Trigonal K2LiTiCl6 from first principles

The starting structure is a calculated one, made by putting other elements into a structure from the Materials Project or the Crystallography Open Database and relaxing it with the learned potential PET-OMat.

How was it computed?
r2SCAN: meta-GGA DFT (our DFT code), gave the structure
HSE06: hybrid DFT (our DFT code), at the r2SCAN geometry

Computing times, on virtual CPUs of a shared AMD EPYC server
Method | k-points | One run
r2SCAN (our DFT code) | 5×5×5 | 87 s on 1 CPU
r2SCAN (VASP) | 5×5×5 | not given
revTPSS (VASP) | 5×5×5 | not given
TASK (VASP) | 5×5×5 | not given
HISS (our DFT code) | 3×3×3 | 58 s on 2 CPUs
HSE06 (our DFT code) | 5×5×5 | 55 s on 6 CPUs
HSE06 (VASP) | 6×6×6 | not given
One run is the wall time to compute the 10-atom cell from scratch, at fixed geometry with those k-points, plus any analysis of its bands, orbitals and charges, which differs between methods. HSE06 (VASP) takes its exact exchange from every second k-point along each axis.

A machine-learned potential finds that this structure, once disturbed, distorts and gains at least 6 meV per atom. Bulk K2LiTiCl6 was computed with parallel spins. At its relaxed geometry under PBEsol, the lower of two antiparallel starts ends within 15 meV per magnetic atom, so the true order is left open.

What does the calculation predict?
Method | Band gap (eV) | Formation energy (eV/atom) | Spin moment per atom (μB) | Volume per atom (Å³)
r2SCAN | 0.56 | −2.107 | 0.10 | 25.05
HSE06 | 2.52 | n/a | 0.10 | n/a

In r2SCAN the valence edge is mainly Ti d; the conduction edge is mainly Ti d. The hybrid HISS in our DFT code disagrees on the band gap, giving 3.85 eV. PBEsol+DMFT in the program w2dynamics has no result, as its self-consistent loop didn't settle.

What is known of its stability?
At 0 K, PBEsol in our DFT code finds it unstable, with imaginary vibration at the zone centre (down to 28i cm⁻¹).

Where are the atoms?
The crystal is trigonal (P-3m1). Its primitive cell in POSCAR format:
K2LiTiCl6
1.0
6.9618 0 0
-3.4809 6.0291 0
0 0 5.9684
Li Cl K Ti
1 6 2 1
Direct
0 0 0
0.3264 0.1632 0.7363
0.6736 0.8368 0.2637
0.8368 0.1632 0.7363
0.1632 0.8368 0.2637
0.8368 0.6736 0.7363
0.1632 0.3264 0.2637
0.6667 0.3333 0.2804
0.3333 0.6667 0.7196
0 0 0.5